Relaxed structures from a DFT study of interstitial As in GeO2 (P42/mnm)

They can include metastable forms and reference structures, such as a clean host or a free molecule. Learned potentials proposed many of the starting structures, and made any amorphous part.

A periodic cell (AsGe32O64, charge -1), relaxed in r2SCAN:
97
Lattice="0 8.8233 -5.7402 8.8233 0 -5.7402 -8.8233 0 -5.7402" pbc="T T T"
O 0.659 7.654 -15.639
O 3.058 7.515 -14.362
Ge -0.015 4.47 -14.346
O -1.436 7.519 -14.332
Ge 0.004 8.822 -14.342
Ge 4.435 8.821 -14.331
O 0.851 3.823 -12.914
O -0.928 5.376 -12.934
Ge 2.223 6.633 -12.925
Ge -2.248 6.663 -12.899
O 0.83 7.942 -12.907
O 5.25 7.949 -12.906
O -3.569 7.972 -12.916
As 0.825 1.929 -11.458
O -1.447 3.182 -11.482
Ge -0.053 4.606 -11.485
O -3.103 5.779 -11.482
O 1.353 5.856 -11.482
O -5.687 7.388 -11.482
O 7.33 7.391 -11.481
O -1.39 7.529 -11.481
O 3.071 7.507 -11.481
Ge -4.404 8.818 -11.483
Ge -0.014 8.814 -11.48
O -0.896 0.745 -10.06
Ge -2.184 2.196 -10.055
O 0.848 3.825 -10.061
O -5.266 5.261 -10.054
Ge -2.249 6.662 -10.063
O 0.83 7.942 -10.053
O 5.249 7.951 -10.052
Ge 2.452 2.28 -10
O -3.552 3.543 -10.049
O 5.352 3.6 -9.996
O 3.594 5.31 -10.034
O -0.927 5.377 -10.031
Ge -6.608 6.598 -10.037
Ge 2.223 6.633 -10.037
Ge 6.57 6.594 -9.993
O -3.569 7.969 -10.048
O -5.728 3.097 -8.676
O -3.049 1.348 -8.622
O 1.373 1.309 -8.561
O -1.304 3.048 -8.64
Ge -4.392 4.43 -8.626
Ge 4.434 4.433 -8.595
Ge -0.014 4.467 -8.623
O -7.404 5.721 -8.605
O 1.426 5.711 -8.621
O -3.103 5.774 -8.639
O 5.723 5.775 -8.582
O -1.444 7.524 -8.63
O 3.052 7.519 -8.597
Ge 0.004 8.82 -8.616
O 3.098 3.097 -8.542
O 0.64 7.628 -7.332
O -5.178 0.877 -7.192
O -0.862 0.866 -7.171
O 3.573 0.881 -7.172
Ge -2.19 2.214 -7.188
Ge 2.164 2.186 -7.158
Ge 6.641 2.197 -7.168
Ge -6.402 2.288 -7.221
O 5.272 3.543 -7.173
O -3.47 3.601 -7.225
O 0.844 3.561 -7.186
O -5.233 5.307 -7.187
O -0.884 5.271 -7.183
O 3.558 5.262 -7.168
Ge -2.251 6.591 -7.23
Ge 2.211 6.596 -7.186
O -7.284 0.289 -5.774
Ge 4.406 0.016 -5.74
O 1.331 1.327 -5.738
O 5.775 1.336 -5.741
O -3.05 1.363 -5.74
O -5.473 3.13 -5.739
O -1.339 3.074 -5.741
O 3.04 3.058 -5.741
Ge 0.004 4.401 -5.743
Ge 4.417 4.395 -5.741
Ge -4.324 4.472 -5.74
O 1.347 5.738 -5.74
O -3.055 5.763 -5.741
Ge -0.059 8.395 -5.745
O -5.175 0.867 -4.287
O -0.86 0.867 -4.308
O 3.57 0.883 -4.309
Ge -2.189 2.214 -4.293
Ge 2.165 2.189 -4.32
O 0.844 3.561 -4.298
O -0.884 5.274 -4.303
Ge 4.428 0.005 -2.888
O -3.047 1.346 -2.858
O 1.372 1.313 -2.911
O -1.306 3.05 -2.844
O -0.888 0.752 -1.419

A periodic cell (AsGe32O64, charge +1), relaxed in r2SCAN:
97
Lattice="0 8.8233 -5.7402 8.8233 0 -5.7402 -8.8233 0 -5.7402" pbc="T T T"
O 0.627 7.743 -15.785
O 3.039 7.512 -14.376
O -1.425 7.461 -14.329
Ge -0.1 8.742 -14.306
O 0.83 3.56 -12.923
O -0.887 5.277 -12.948
Ge -2.228 6.594 -12.897
Ge 2.211 6.61 -12.922
O -3.572 7.914 -12.94
O 0.814 7.891 -12.895
O 5.253 7.914 -12.891
O -1.339 3.047 -11.473
Ge -4.417 4.4 -11.465
Ge -0.073 4.451 -11.52
O -3.055 5.721 -11.481
O 1.344 5.731 -11.49
O 5.751 5.756 -11.457
O 3.062 7.442 -11.461
O -5.786 7.513 -11.456
O -1.364 7.455 -11.483
O 7.399 7.46 -11.503
Ge -4.3 8.767 -11.502
Ge -0.022 8.799 -11.476
Ge 4.396 8.822 -11.472
O -0.859 0.827 -10.045
As 2.094 0.915 -10.044
Ge -2.212 2.183 -10.046
Ge 2.439 3.148 -10.043
O -3.559 3.531 -10.046
O 5.233 3.518 -10.045
O 0.757 3.667 -10.046
O 3.423 5.066 -10.046
O -5.266 5.274 -10.046
O -0.89 5.286 -10.046
Ge -6.644 6.585 -10.046
Ge -2.201 6.583 -10.046
Ge 2.148 6.625 -10.046
Ge 6.619 6.62 -10.046
O -3.518 7.869 -10.046
O 0.824 7.934 -10.046
O 5.253 7.949 -10.046
O -3.064 1.328 -8.612
O -1.339 3.047 -8.619
O -5.77 3.057 -8.628
Ge -4.418 4.399 -8.629
Ge -0.072 4.45 -8.571
O -7.45 5.718 -8.6
O -3.056 5.721 -8.612
O 1.344 5.731 -8.601
O 5.751 5.756 -8.634
O 3.061 7.442 -8.631
O -1.364 7.454 -8.609
Ge -4.299 8.766 -8.588
Ge -0.023 8.799 -8.616
Ge 4.396 8.822 -8.619
Ge 4.508 4.436 -8.54
O 1.17 1.318 -8.382
O 3.115 3.189 -8.386
O -5.266 0.84 -7.16
O 3.558 0.84 -7.192
Ge -6.653 2.181 -7.237
Ge -2.184 2.193 -7.184
Ge 6.639 2.193 -7.168
O -3.504 3.555 -7.215
O 0.83 3.558 -7.168
O -5.209 5.332 -7.207
Ge -2.228 6.593 -7.196
Ge 2.211 6.611 -7.169
O 0.813 7.892 -7.196
O -0.925 0.797 -7.147
Ge 2.172 2.181 -7.115
O 5.319 3.556 -7.138
O -0.886 5.276 -7.144
O 3.615 5.334 -7.144
O -7.655 1.322 -5.968
O -5.707 3.187 -5.963
O -3.012 1.324 -5.773
Ge -4.314 4.435 -5.811
O 1.372 5.718 -5.752
Ge -0.1 8.744 -5.784
O 1.335 1.315 -5.706
O 5.759 1.327 -5.739
O -1.355 3.068 -5.734
O 3.053 3.057 -5.724
Ge -0.001 4.399 -5.729
O -0.867 0.837 -4.306
O -4.853 0.942 -4.304
O 3.544 0.852 -4.306
Ge -2.2 2.184 -4.306
Ge 2.194 2.196 -4.306
O 0.85 3.541 -4.305
O -0.861 5.275 -4.306
O 1.334 1.315 -2.906
O -1.354 3.068 -2.877
Ge -0.001 4.4 -2.882
O -3.011 1.324 -2.839
O -0.925 0.796 -1.464

A periodic cell (AsGe32O64, charge +3), relaxed in r2SCAN:
97
Lattice="0 8.8233 -5.7402 8.8233 0 -5.7402 -8.8233 0 -5.7402" pbc="T T T"
O 0.849 8.001 -15.776
O -1.307 7.4 -14.364
Ge -0.06 8.81 -14.354
O 1.301 5.793 -14.314
Ge -2.219 6.446 -12.999
O -3.354 7.968 -12.993
O 0.832 3.606 -12.913
O -0.878 5.233 -12.918
Ge 2.212 6.631 -12.906
O 0.871 8.004 -12.928
O 5.279 8.003 -12.908
O 1.297 1.352 -11.481
O -1.365 3.058 -11.481
Ge -0.022 4.414 -11.481
Ge 4.35 4.44 -11.481
O -3.096 5.756 -11.481
O 1.293 5.808 -11.481
O 5.709 5.788 -11.481
O -1.349 7.411 -11.481
O -5.902 7.458 -11.481
O 3.056 7.494 -11.481
Ge -2.586 8.748 -11.481
Ge -2.252 2.211 -10.052
O -5.319 5.289 -10.056
O 3.488 5.261 -10.05
Ge 2.212 6.631 -10.056
Ge 6.601 6.626 -10.066
O 5.279 8.002 -10.053
O -0.929 0.845 -10.034
Ge 2.075 2.27 -10.021
O -3.575 3.583 -10.032
O 0.832 3.606 -10.048
O 5.237 3.618 -10.047
O -0.878 5.233 -10.044
Ge -2.219 6.446 -9.963
Ge -6.702 6.591 -10.003
O -3.354 7.968 -9.969
O 0.871 8.005 -10.033
O 5.71 1.415 -8.661
O 5.697 5.746 -8.663
Ge 4.418 0.017 -8.572
O -3.114 1.415 -8.56
O 1.201 1.421 -8.559
O -5.792 3.071 -8.594
O -1.318 3.073 -8.643
O 3.032 3.071 -8.628
O 7.506 3.074 -8.578
Ge -4.48 4.426 -8.617
Ge 0.002 4.436 -8.589
Ge 4.343 4.426 -8.605
O -3.126 5.746 -8.559
O 1.301 5.793 -8.648
O -1.308 7.4 -8.598
O -5.728 7.455 -8.629
O 3.095 7.456 -8.592
Ge -0.06 8.81 -8.607
O -5.513 0.832 -7.306
O 3.51 0.865 -7.179
Ge 2.202 2.25 -7.189
Ge 6.571 2.211 -7.169
Ge -6.748 2.27 -7.2
Ge -2.192 2.416 -7.211
O -3.586 3.618 -7.174
O 0.878 3.61 -7.175
O 5.248 3.583 -7.19
O -5.336 5.261 -7.171
O -0.89 5.272 -7.181
O 3.504 5.289 -7.166
Ge -2.223 6.626 -7.156
Ge 2.121 6.591 -7.218
O 0.849 8.001 -7.185
O -1.035 0.758 -7.058
Ge 4.386 0.027 -5.741
Ge 8.77 0.002 -5.74
As -5.003 0.127 -5.74
Ge 0.197 0.06 -5.74
O 1.335 1.441 -5.741
O 5.704 1.379 -5.741
O -3.066 1.632 -5.74
O -5.776 3.011 -5.741
O -1.294 3.144 -5.741
O 3.062 3.07 -5.741
Ge 4.377 4.409 -5.741
Ge 0.009 4.465 -5.741
O 1.299 5.792 -5.741
O -1.352 7.469 -5.741
O -1.036 0.757 -4.424
O 3.51 0.865 -4.302
Ge 2.201 2.25 -4.293
Ge -2.192 2.416 -4.271
O 0.878 3.61 -4.307
O -0.89 5.272 -4.3
O -5.513 0.832 -4.175
Ge 4.418 0.017 -2.909
O 1.201 1.421 -2.922
Ge 0.002 4.436 -2.892
O -0.929 0.845 -1.447

A periodic cell (AsGe32O64, charge +5), relaxed in r2SCAN:
97
Lattice="0 8.8233 -5.7402 8.8233 0 -5.7402 -8.8233 0 -5.7402" pbc="T T T"
O 1.054 8.116 -15.942
O -1.269 7.429 -14.382
O 1.273 5.815 -14.329
Ge -2.187 6.478 -12.991
O -3.461 7.952 -12.956
O 0.847 3.622 -12.92
O -0.871 5.244 -12.918
Ge 2.205 6.644 -12.908
O 0.874 8.031 -12.928
O 5.285 7.998 -12.93
O 1.311 1.412 -11.48
O -1.323 3.024 -11.481
O 3.036 3.111 -11.481
Ge -0.019 4.428 -11.482
Ge 4.376 4.484 -11.481
O -3.061 5.767 -11.48
O 1.289 5.825 -11.48
O 5.703 5.808 -11.481
O -5.659 7.341 -11.482
O -1.404 7.518 -11.482
O 3.065 7.487 -11.481
Ge -2.821 8.689 -11.478
Ge 8.576 8.793 -11.481
O 5.264 3.624 -10.06
O -5.272 5.232 -10.054
Ge 2.206 6.644 -10.054
O -0.916 0.83 -10.024
Ge -2.258 2.219 -10.047
Ge 2.179 2.406 -9.975
O -3.524 3.59 -10.033
O 0.846 3.622 -10.042
O -0.871 5.243 -10.044
O 3.496 5.27 -10.028
Ge -6.624 6.459 -10.001
Ge -2.187 6.477 -9.97
Ge 6.582 6.614 -10.048
O -3.463 7.95 -10.003
O 0.874 8.031 -10.034
O 5.285 7.998 -10.031
O 5.686 1.4 -8.665
O -5.747 7.454 -8.657
Ge -0.027 0.055 -8.582
O -3.137 1.401 -8.556
O 1.273 1.435 -8.603
O -1.319 3.047 -8.638
O -5.713 3.065 -8.637
O 3.111 3.065 -8.585
Ge -4.414 4.425 -8.602
Ge -0.019 4.424 -8.58
Ge 4.41 4.426 -8.618
O -3.103 5.765 -8.583
O 1.274 5.814 -8.633
O 5.72 5.767 -8.639
O -1.27 7.429 -8.58
O 3.077 7.454 -8.564
Ge -4.426 8.82 -8.616
Ge 4.398 8.82 -8.604
O 3.512 0.839 -7.199
Ge 2.218 2.227 -7.169
Ge 6.566 2.219 -7.175
Ge -6.645 2.406 -7.246
Ge -2.207 2.361 -7.206
O -3.559 3.623 -7.161
O 0.896 3.605 -7.177
O 5.3 3.589 -7.188
O 3.551 5.232 -7.167
O -5.327 5.27 -7.193
O -0.904 5.251 -7.169
Ge 2.198 6.46 -7.22
Ge -2.241 6.614 -7.173
O -5.469 0.834 -7.102
O -0.994 0.808 -7.11
O 1.053 8.116 -7.02
Ge 4.397 0.006 -5.74
As -6.309 0.093 -5.74
Ge 0.129 0.082 -5.741
O 1.329 1.429 -5.741
O 5.731 1.358 -5.741
O -3.157 1.554 -5.74
O 3.103 3.043 -5.74
O -1.313 3.079 -5.74
Ge -0.008 4.42 -5.741
Ge 4.434 4.377 -5.741
O 1.315 5.773 -5.74
O -1.346 7.403 -5.741
O -5.469 0.835 -4.38
O -0.998 0.805 -4.373
O 3.512 0.839 -4.282
Ge 2.218 2.227 -4.313
Ge -2.208 2.361 -4.275
O 0.895 3.606 -4.304
O -0.905 5.25 -4.313
Ge -0.028 0.054 -2.9
O 1.271 1.435 -2.879
Ge -0.02 4.425 -2.901
O -1.318 3.048 -2.844
O -0.917 0.829 -1.458

A periodic cell (AsGe32O64, atomic moments summing to 0.9 μB), relaxed in r2SCAN:
97
Lattice="0 8.8233 -5.7402 8.8233 0 -5.7402 -8.8233 0 -5.7402" pbc="T T T"
O 0.725 7.728 -15.693
Ge -0.005 4.459 -14.366
O -1.416 7.53 -14.359
O 3.066 7.507 -14.36
Ge 0.023 8.815 -14.335
O -0.903 5.375 -12.956
O 0.867 3.772 -12.936
Ge 2.225 6.637 -12.928
Ge -2.235 6.672 -12.912
O 0.827 7.928 -12.903
O 5.253 7.936 -12.892
O -3.572 7.972 -12.931
O -1.445 3.188 -11.486
Ge -0.062 4.636 -11.499
O -3.087 5.776 -11.496
O 1.356 5.844 -11.489
O -5.717 7.416 -11.495
O 7.339 7.409 -11.481
O -1.388 7.531 -11.488
O 3.068 7.505 -11.479
Ge -4.399 8.812 -11.499
Ge -0.009 8.818 -11.479
As 0.73 1.984 -11.215
O -0.799 0.832 -10.077
O 0.796 3.813 -10.083
O -5.258 5.265 -10.057
Ge -2.253 6.664 -10.062
O -3.574 7.956 -10.056
Ge -2.224 2.227 -10.049
O -3.571 3.545 -10.046
O 5.304 3.558 -10.015
O 3.584 5.286 -10.044
O -0.925 5.398 -10.033
Ge -6.593 6.591 -10.044
Ge 2.224 6.631 -10.042
Ge 6.57 6.591 -10.01
O 0.836 7.952 -10.046
O 5.246 7.951 -10.047
Ge 2.516 2.216 -9.944
O -5.747 3.097 -8.652
O -3.034 1.334 -8.627
O -1.327 3.066 -8.638
Ge -4.407 4.426 -8.616
Ge 4.445 4.433 -8.601
Ge -0.029 4.474 -8.621
O -7.421 5.74 -8.615
O 1.427 5.692 -8.635
O -3.103 5.763 -8.637
O 5.744 5.768 -8.591
O -1.452 7.529 -8.619
O 3.055 7.507 -8.603
Ge -4.37 8.799 -8.577
Ge -0.014 8.816 -8.619
O 1.407 1.27 -8.511
O 3.101 3.103 -8.52
O 0.665 7.619 -7.346
O -5.205 0.898 -7.189
O -0.85 0.871 -7.175
O 3.592 0.882 -7.165
Ge -2.19 2.209 -7.185
Ge 6.639 2.196 -7.17
Ge -6.506 2.279 -7.223
O 5.275 3.54 -7.175
O -3.498 3.578 -7.214
O 0.837 3.553 -7.191
O -5.249 5.295 -7.181
O -0.881 5.279 -7.181
O 3.574 5.266 -7.174
Ge -2.261 6.578 -7.22
Ge 2.227 6.571 -7.198
Ge 2.171 2.188 -7.132
O -7.301 0.421 -5.874
O -5.561 3.083 -5.76
Ge -0.02 8.373 -5.807
Ge 4.407 0.012 -5.733
O -3.047 1.348 -5.743
O 1.342 1.327 -5.713
O 5.791 1.329 -5.733
O -1.349 3.075 -5.741
O 3.044 3.069 -5.732
Ge -4.357 4.439 -5.75
Ge 0.002 4.398 -5.75
Ge 4.424 4.403 -5.747
O -3.064 5.741 -5.739
O 1.355 5.734 -5.746
O -5.153 0.837 -4.281
O -0.849 0.874 -4.306
O 3.567 0.888 -4.304
Ge -2.191 2.207 -4.297
Ge 2.18 2.202 -4.305
O 0.845 3.554 -4.307
O -0.872 5.281 -4.314
Ge 4.414 0.013 -2.885
O -3.033 1.329 -2.856
O 1.363 1.339 -2.863
O -1.321 3.061 -2.853
O -0.845 0.781 -1.401

A periodic cell (AsGe32O64, charge +2, atomic moments summing to 0.8 μB), relaxed in r2SCAN:
97
Lattice="0 8.8233 -5.7402 8.8233 0 -5.7402 -8.8233 0 -5.7402" pbc="T T T"
O 0.775 7.889 -15.785
O 3.033 7.513 -14.369
O -1.396 7.439 -14.346
Ge -0.108 8.732 -14.299
O -0.889 5.272 -12.953
O -3.559 7.917 -12.95
O 0.835 3.546 -12.91
Ge -2.221 6.598 -12.895
Ge 2.205 6.601 -12.919
O 0.805 7.883 -12.889
O 5.264 7.917 -12.88
O -1.34 3.038 -11.476
Ge -4.41 4.401 -11.461
Ge -0.1 4.454 -11.52
O -3.062 5.733 -11.482
O 1.343 5.716 -11.48
O 5.75 5.761 -11.462
O 3.06 7.432 -11.46
O 7.427 7.439 -11.486
O -5.791 7.513 -11.463
O -1.367 7.461 -11.483
Ge -4.32 8.749 -11.517
Ge -0.024 8.802 -11.476
Ge 4.397 8.817 -11.467
O -0.839 0.834 -10.045
As 2.036 1.124 -10.045
Ge -2.214 2.183 -10.046
Ge 2.456 3.356 -10.046
O -3.552 3.535 -10.047
O 5.238 3.526 -10.046
O 0.725 3.651 -10.045
O 3.41 5.052 -10.047
O -5.259 5.272 -10.047
O -0.905 5.291 -10.045
Ge -6.615 6.569 -10.046
Ge -2.212 6.597 -10.046
Ge 6.614 6.604 -10.046
Ge 2.127 6.652 -10.046
O -3.528 7.893 -10.045
O 0.817 7.944 -10.046
O 5.258 7.941 -10.045
O -3.061 1.319 -8.615
O -1.339 3.037 -8.615
O -5.763 3.058 -8.636
Ge -4.41 4.401 -8.632
Ge -0.099 4.453 -8.57
O -7.464 5.73 -8.608
O -3.062 5.733 -8.61
O 1.343 5.716 -8.611
O 5.75 5.761 -8.63
O 3.06 7.432 -8.631
O -1.367 7.461 -8.609
Ge -4.319 8.748 -8.573
Ge -0.025 8.802 -8.616
Ge 4.398 8.816 -8.623
Ge 4.537 4.426 -8.523
O 1.231 1.253 -8.39
O 3.139 3.162 -8.4
Ge -6.631 2.19 -7.25
O -5.264 0.837 -7.17
O -0.916 0.804 -7.152
O 3.56 0.837 -7.182
Ge -2.196 2.18 -7.182
Ge 6.627 2.18 -7.17
O 0.835 3.546 -7.18
O -3.496 3.55 -7.227
O -5.216 5.315 -7.205
Ge -2.222 6.597 -7.197
Ge 2.204 6.602 -7.173
O 0.803 7.883 -7.202
Ge 2.193 2.191 -7.103
O 5.327 3.551 -7.126
O -0.889 5.271 -7.138
O 3.607 5.317 -7.147
O -7.591 1.252 -5.962
O -5.683 3.16 -5.953
O -3.053 1.327 -5.755
Ge -4.285 4.424 -5.83
Ge -0.108 8.732 -5.791
O 1.334 1.317 -5.714
O 5.762 1.319 -5.736
O -1.359 3.055 -5.738
O 3.061 3.058 -5.717
Ge 0.001 4.387 -5.728
O 1.358 5.73 -5.743
O -0.872 0.837 -4.306
O 3.54 0.842 -4.305
O -5.008 0.852 -4.305
Ge -2.2 2.179 -4.306
Ge 2.195 2.189 -4.306
O 0.852 3.533 -4.305
O -0.862 5.263 -4.305
O -3.053 1.326 -2.856
O 1.333 1.317 -2.899
O -1.359 3.055 -2.873
Ge 0 4.387 -2.881
O -0.916 0.804 -1.459

A periodic cell (AsGe32O64, charge +4, atomic moments summing to 0.9 μB), relaxed in r2SCAN:
97
Lattice="0 8.8233 -5.7402 8.8233 0 -5.7402 -8.8233 0 -5.7402" pbc="T T T"
O 0.85 7.992 -15.781
Ge -0.055 8.806 -14.372
O 1.289 5.799 -14.319
O -1.36 7.434 -14.332
Ge -2.23 6.44 -12.981
O 0.898 8.011 -12.958
O 0.843 3.613 -12.908
O -0.901 5.216 -12.925
Ge 2.22 6.62 -12.914
O 5.282 8.018 -12.913
O -3.414 8.044 -12.85
O 1.302 1.347 -11.481
O -1.352 3.049 -11.481
Ge -0.024 4.423 -11.481
Ge 4.343 4.447 -11.481
O -3.115 5.769 -11.481
O 1.275 5.834 -11.481
O 5.689 5.802 -11.481
O -5.848 7.427 -11.481
O -1.287 7.36 -11.481
O 3.047 7.502 -11.481
Ge -2.325 8.819 -11.481
Ge 8.771 8.816 -11.481
Ge -2.243 2.215 -10.058
O 0.842 3.613 -10.054
O -5.335 5.267 -10.059
O 3.473 5.253 -10.051
Ge 6.585 6.63 -10.064
O -3.414 8.044 -10.111
O -0.933 0.833 -10.036
Ge 2.079 2.271 -10.03
O -3.562 3.595 -10.027
O 5.233 3.64 -10.042
O -0.901 5.216 -10.037
Ge -2.231 6.44 -9.98
Ge -6.7 6.583 -10.006
Ge 2.22 6.62 -10.048
O 0.898 8.012 -10.003
O 5.282 8.017 -10.049
O 5.72 1.406 -8.659
Ge 4.417 0.021 -8.575
O -3.103 1.406 -8.562
O 1.208 1.415 -8.57
O -1.308 3.048 -8.633
O -5.782 3.058 -8.589
O 3.041 3.058 -8.633
Ge -4.488 4.432 -8.62
Ge -0.002 4.429 -8.594
Ge 4.335 4.432 -8.601
O -3.165 5.792 -8.577
O 1.289 5.799 -8.643
O 5.659 5.791 -8.645
O -5.71 7.446 -8.64
O -1.36 7.434 -8.63
O 3.113 7.446 -8.582
Ge -0.055 8.806 -8.589
O -5.459 0.829 -7.267
O 3.502 0.863 -7.186
Ge 6.58 2.215 -7.163
Ge -6.744 2.271 -7.191
Ge 2.204 2.257 -7.194
Ge -2.237 2.43 -7.221
O -3.59 3.64 -7.179
O 0.869 3.612 -7.169
O 5.261 3.595 -7.194
O -5.35 5.253 -7.17
O -0.918 5.258 -7.187
O 3.488 5.267 -7.162
Ge -2.238 6.63 -7.158
Ge 2.124 6.582 -7.215
O 0.85 7.992 -7.181
O -1.027 0.751 -7.023
Ge 0.309 0.02 -5.741
Ge 4.383 0.036 -5.741
As -4.967 0.075 -5.74
O 5.695 1.392 -5.74
O 1.335 1.454 -5.74
O -3.156 1.567 -5.74
O -5.769 3.006 -5.741
O -1.331 3.101 -5.741
O 3.073 3.057 -5.741
Ge 4.371 4.397 -5.74
Ge -0.01 4.461 -5.741
O 1.281 5.805 -5.741
O -1.35 7.457 -5.741
O -1.028 0.751 -4.458
O 3.502 0.863 -4.295
Ge 2.204 2.257 -4.287
Ge -2.237 2.43 -4.261
O 0.869 3.611 -4.313
O -0.918 5.258 -4.295
O -5.459 0.83 -4.214
Ge 4.417 0.021 -2.906
O 1.208 1.415 -2.911
Ge -0.002 4.429 -2.888
O -1.309 3.049 -2.848
O -0.933 0.833 -1.445

A periodic cell (AsGe32O64, charge +5), relaxed in r2SCAN:
97
Lattice="0 8.8233 -5.7402 8.8233 0 -5.7402 -8.8233 0 -5.7402" pbc="T T T"
O 0.844 7.939 -15.816
O -1.368 7.484 -14.363
O 3.026 7.476 -14.37
Ge -0.011 8.78 -14.385
Ge 2.187 6.588 -12.952
O 5.279 7.936 -12.977
O 0.746 3.498 -12.918
O -0.866 5.274 -12.922
Ge -2.234 6.632 -12.932
O -3.557 7.935 -12.919
O 0.81 7.905 -12.9
As -0.162 4.383 -11.574
O 3.094 7.527 -11.571
O -1.381 3.095 -11.522
O 1.305 5.572 -11.492
O -3.074 5.715 -11.526
O -5.797 7.474 -11.535
O -1.404 7.47 -11.498
Ge -4.422 8.782 -11.509
O 2.928 3.21 -11.397
O -0.832 0.887 -10.078
Ge 2.24 1.976 -10.08
Ge -2.216 2.2 -10.062
O -3.605 3.507 -10.078
O 0.759 3.517 -10.114
O 5.263 3.503 -10.076
Ge 2.113 4.764 -10.056
O -0.896 5.225 -10.13
O -5.287 5.266 -10.075
O 3.745 5.361 -10.078
Ge -6.63 6.601 -10.084
Ge -2.288 6.606 -10.082
Ge 6.646 6.634 -10.078
O -3.607 7.916 -10.076
O 0.669 7.892 -10.078
O 5.266 7.976 -10.077
Ge 2.37 8.12 -10.084
O 2.914 3.218 -8.769
O 1.32 5.599 -8.663
O -1.395 7.456 -8.664
Ge -4.275 0.021 -8.566
O -3.05 1.347 -8.642
O 1.367 1.298 -8.626
O -5.83 3.078 -8.627
O -1.41 3.064 -8.633
O 7.433 3.093 -8.641
Ge -4.439 4.414 -8.647
Ge -0.171 4.386 -8.563
Ge 4.559 4.405 -8.61
O -7.483 5.714 -8.625
O -3.055 5.705 -8.636
O 5.818 5.747 -8.634
O 3.091 7.54 -8.588
Ge -4.421 8.784 -8.641
Ge 6.595 2.186 -7.25
O 3.566 5.267 -7.251
O 0.804 7.908 -7.253
O -5.224 0.917 -7.182
O -0.858 0.882 -7.238
O 3.599 0.921 -7.228
Ge -6.631 2.178 -7.207
Ge -2.225 2.192 -7.175
Ge 2.165 2.191 -7.191
O -3.604 3.491 -7.226
O 0.774 3.477 -7.194
O 5.228 3.49 -7.187
O -5.26 5.276 -7.167
O -0.876 5.3 -7.18
Ge -2.213 6.612 -7.216
Ge 2.178 6.577 -7.218
Ge 4.563 0.027 -5.851
Ge -0.139 0.015 -5.805
O -7.455 1.29 -5.792
O -3.054 1.297 -5.768
O 5.793 1.366 -5.767
O -1.395 3.088 -5.771
O 3.01 3.064 -5.772
Ge -4.269 4.407 -5.804
Ge -0.029 4.415 -5.765
Ge 4.378 4.409 -5.765
O 1.349 5.714 -5.784
O -3.023 5.757 -5.77
O -1.38 7.503 -5.781
Ge -0.014 8.777 -5.769
O 1.385 1.231 -5.723
O -5.215 0.841 -4.335
O 3.485 0.769 -4.338
O -0.877 0.888 -4.335
Ge -2.222 2.188 -4.342
Ge 2.115 2.312 -4.333
O 0.78 3.533 -4.335
O -0.851 5.297 -4.335
Ge -0.14 0.011 -2.867
O -3.054 1.299 -2.911
O 1.377 1.25 -2.933
Ge -0.03 4.417 -2.923
O -0.859 0.889 -1.435
